Relaxed structures: SnGeS3

Sheets with different numbers of (100) layers were taken from layered SnGeS3, stacked as in the bulk. Each sheet stands free in vacuum, and its atoms and in-plane lattice relaxed.

SnGeS3 (P21/c), relaxed in LDA (CP2K):
{"group": "P2_1/c", "cell": {"a": 7.027, "b": 9.834, "c": 6.776, "beta": 104.89}, "sites": [["Ge", "4e", 0.3251, 0.7041, 0.9986], ["S", "4e", 0.0505, 0.6807, 0.4275], ["S", "4e", 0.2261, 0.0031, 0.4055], ["S", "4e", 0.4796, 0.2069, 0.1819], ["Sn", "4e", 0.1336, 0.0874, 0.7658]]}

A sheet of SnGeS3 (P21/c), 1 layer, relaxed in r2SCAN+rVV10 (our DFT code):
20
Lattice="6.7978 0 0 0 10.5035 0 0 0 20.2954" pbc="T T F"
S 2.371 2.421 6.508
S 5.77 2.831 6.508
Ge 4.107 2.324 7.902
Ge 0.708 2.928 7.902
S 4.339 0.237 8.623
S 0.94 5.015 8.623
Sn 5.135 5.96 9.223
Sn 1.736 9.795 9.223
S 0.749 1.713 9.735
S 4.148 3.539 9.735
S 2.65 6.965 10.561
S 6.049 8.79 10.561
Sn 5.062 0.708 11.072
Sn 1.663 4.543 11.072
S 5.857 5.489 11.672
S 2.459 10.266 11.672
Ge 6.09 7.575 12.394
Ge 2.691 8.18 12.394
S 1.028 7.672 13.788
S 4.427 8.083 13.788

A sheet of SnGeS3 (P21/c), 1 layer, relaxed in rVV10 (our DFT code):
20
Lattice="6.9284 0 0 0 10.385 0 0 0 20.2954" pbc="T T F"
S 2.37 2.337 6.425
S 5.835 2.855 6.425
Ge 4.156 2.241 7.826
Ge 0.691 2.951 7.826
S 4.454 0.125 8.555
S 0.99 5.068 8.555
Sn 5.238 5.972 9.266
Sn 1.774 9.606 9.266
S 0.72 1.752 9.72
S 4.184 3.441 9.72
S 2.744 6.944 10.575
S 6.208 8.633 10.575
Sn 5.154 0.779 11.029
Sn 1.69 4.413 11.029
S 5.938 5.317 11.741
S 2.474 10.26 11.741
Ge 6.237 7.434 12.47
Ge 2.773 8.144 12.47
S 1.094 7.53 13.87
S 4.558 8.048 13.87

A sheet of SnGeS3 (P21/c), 1 layer, relaxed in LDA (CP2K):
20
Lattice="6.6913 0 0 0 9.9789 0 0 0 20.2954" pbc="T T F"
S 2.257 2.187 6.532
S 5.603 2.802 6.532
Ge 3.997 2.134 7.894
Ge 0.651 2.856 7.894
S 4.344 0.082 8.618
S 0.998 4.907 8.618
Sn 5.065 5.769 9.273
Sn 1.72 9.199 9.273
S 0.676 1.703 9.752
S 4.022 3.287 9.752
S 2.669 6.692 10.544
S 6.015 8.276 10.544
Sn 4.972 0.779 11.022
Sn 1.626 4.21 11.022
S 5.693 5.072 11.677
S 2.347 9.897 11.677
Ge 6.04 7.123 12.401
Ge 2.695 7.845 12.401
S 1.089 7.177 13.763
S 4.434 7.792 13.763

A sheet of SnGeS3 (P21/c), 2 layers, relaxed in rVV10 (our DFT code):
40
Lattice="6.9496 0 0 0 10.3087 0 0 0 27.3396" pbc="T T F"
S 2.398 2.306 6.432
S 5.872 2.849 6.432
Ge 4.196 2.191 7.821
Ge 0.721 2.963 7.821
S 4.513 0.076 8.536
S 1.038 5.078 8.536
Sn 5.311 5.94 9.253
Sn 1.836 9.523 9.253
S 0.745 1.777 9.727
S 4.22 3.378 9.727
S 2.837 6.929 10.553
S 6.312 8.534 10.553
Sn 5.195 0.821 11.029
Sn 1.72 4.334 11.029
S 5.965 5.23 11.736
S 2.49 10.233 11.736
Ge 6.335 7.331 12.433
Ge 2.86 8.132 12.433
S 0.349 2.207 13.517
S 3.823 2.947 13.517
S 1.213 7.361 13.822
S 4.688 8.102 13.822
Ge 2.176 2.177 14.906
Ge 5.651 2.978 14.906
S 2.547 0.075 15.603
S 6.021 5.079 15.603
Sn 3.316 5.975 16.311
Sn 6.791 9.488 16.311
S 5.674 1.775 16.787
S 2.199 3.379 16.787
S 0.816 6.931 17.613
S 4.291 8.532 17.613
Sn 3.2 0.786 18.087
Sn 6.675 4.368 18.087
S 3.998 5.23 18.803
S 0.523 10.233 18.803
Ge 4.315 7.346 19.519
Ge 0.841 8.117 19.519
S 6.114 7.46 20.908
S 2.639 8.003 20.908

A sheet of SnGeS3 (P21/c), 2 layers, relaxed in LDA (CP2K):
40
Lattice="6.7312 0 0 0 9.8756 0 0 0 27.3396" pbc="T T F"
S 2.251 2.145 6.661
S 5.617 2.792 6.661
Ge 4.011 2.069 8.005
Ge 0.646 2.868 8.005
S 4.386 0.019 8.714
S 1.021 4.919 8.714
Sn 5.134 5.73 9.381
Sn 1.769 9.084 9.381
S 0.648 1.733 9.877
S 4.013 3.205 9.877
S 2.746 6.672 10.63
S 6.112 8.141 10.63
Sn 4.973 0.829 11.135
Sn 1.607 4.109 11.135
S 5.708 4.955 11.794
S 2.342 9.859 11.794
Ge 6.127 6.997 12.485
Ge 2.761 7.817 12.485
S 0.33 2.062 13.509
S 3.696 2.876 13.509
S 1.183 7 13.831
S 4.548 7.814 13.831
Ge 2.117 2.059 14.854
Ge 5.482 2.879 14.854
S 2.536 0.017 15.545
S 5.902 4.921 15.545
Sn 3.271 5.767 16.205
Sn 6.636 9.046 16.205
S 5.498 1.734 16.709
S 2.132 3.203 16.709
S 0.865 6.671 17.462
S 4.23 8.142 17.462
Sn 3.109 0.792 17.958
Sn 6.475 4.146 17.958
S 3.857 4.957 18.626
S 0.492 9.856 18.626
Ge 4.232 7.007 19.335
Ge 0.867 7.806 19.335
S 5.992 7.083 20.678
S 2.627 7.73 20.678
